Triclinic C16H4F6P2Se2 from first principles

This crystal was built from C16H4F6N2S2 (P-1) by replacing N by P, then replacing S by Se.

Method
Our DFT code relaxed the cell in r2SCAN+D3(BJ), with our DFT code's soft PAW datasets, plane waves to 500 eV, Gaussian smearing of 0.02 eV. A copy was also relaxed with the hybrid HSE06+D3(BJ) (our DFT code).

Computing times, on virtual CPUs of a shared AMD EPYC server
Method | k-points | One run
r2SCAN+D3(BJ) (our DFT code) | 5×3×1 | 74 s on 1 CPU
r2SCAN+D3(BJ) (VASP) | 5×3×1 | not given
mTASK (VASP) | 5×3×1 | not given
DD-RSH-CAM (VASP) | 3×2×1 | not given
HSE06+D3(BJ) (our DFT code) | 4×3×1 | 65 s on 2 CPUs
One run is the wall time to compute the 30-atom cell from scratch, at fixed geometry with those k-points, plus any analysis of its bands, orbitals and charges, which differs between methods. One run of DD-RSH-CAM (VASP) leaves out the run for its permittivity. Semilocal runs correct the energies, forces and stresses of HSE06+D3(BJ) (our DFT code) for a coarse k-mesh, and a single run's time leaves them out.

The formation energy's elemental references include diamond-cubic C and orthorhombic P. HSE06+D3(BJ) (our DFT code): In tests on layered crystals, this functional made a layer's own lattice about 1% too small, and put the layers about 3% too close. The HSE06+D3(BJ) k-mesh is coarse, which can put its gap about 0.05 eV off.

Structure
Triclinic, P-1 (No. 2), with a = 3.888 Å, b = 6.149 Å, c = 16.175 Å, α = 95.4°, β = 95.2°, γ = 96.9°
H 2i (0.070, 0.567, 0.2277), 2i (0.843, 0.157, 0.4076)
C 2i (0.075, 0.109, 0.0039), 2i (0.213, 0.933, 0.1481), 2i (0.338, 0.899, 0.2330), 2i (0.241, 0.698, 0.2654), 2i (0.358, 0.664, 0.3453), 2i (0.425, 0.173, 0.6032), 2i (0.676, 0.027, 0.3684), 2i (0.556, 0.057, 0.2879)
P 2i (0.033, 0.271, 0.9206)
F 2i (0.261, 0.473, 0.3756), 2i (0.316, 0.211, 0.5257), 2i (0.662, 0.254, 0.2617)
Se 2i (0.318, 0.207, 0.1078)

Properties
Property | Method and value
Band gap (eV) | r2SCAN+D3(BJ) gives 1.51, HSE06+D3(BJ) gives 2.01
Formation energy (eV/atom) | r2SCAN+D3(BJ) gives −0.304, HSE06+D3(BJ) gives −0.245
Volume per atom (Å³) | r2SCAN+D3(BJ) gives 12.67, HSE06+D3(BJ) gives 12.77
Bulk modulus (GPa) | r2SCAN+D3(BJ) gives 13, HSE06+D3(BJ) gives 12

In r2SCAN+D3(BJ) the gap is indirect; the valence edge is mainly C p, P p and Se p; the conduction edge is mainly C p. The hybrid DD-RSH-CAM in the program VASP disagrees on the band gap, giving 2.91 eV. The machine-learned potential SevenNet-0+D3(BJ) has no result, as it relaxes the crystal to another structure.

Stability
At 0 K, rVV10 in our DFT code finds no imaginary vibration at the zone centre.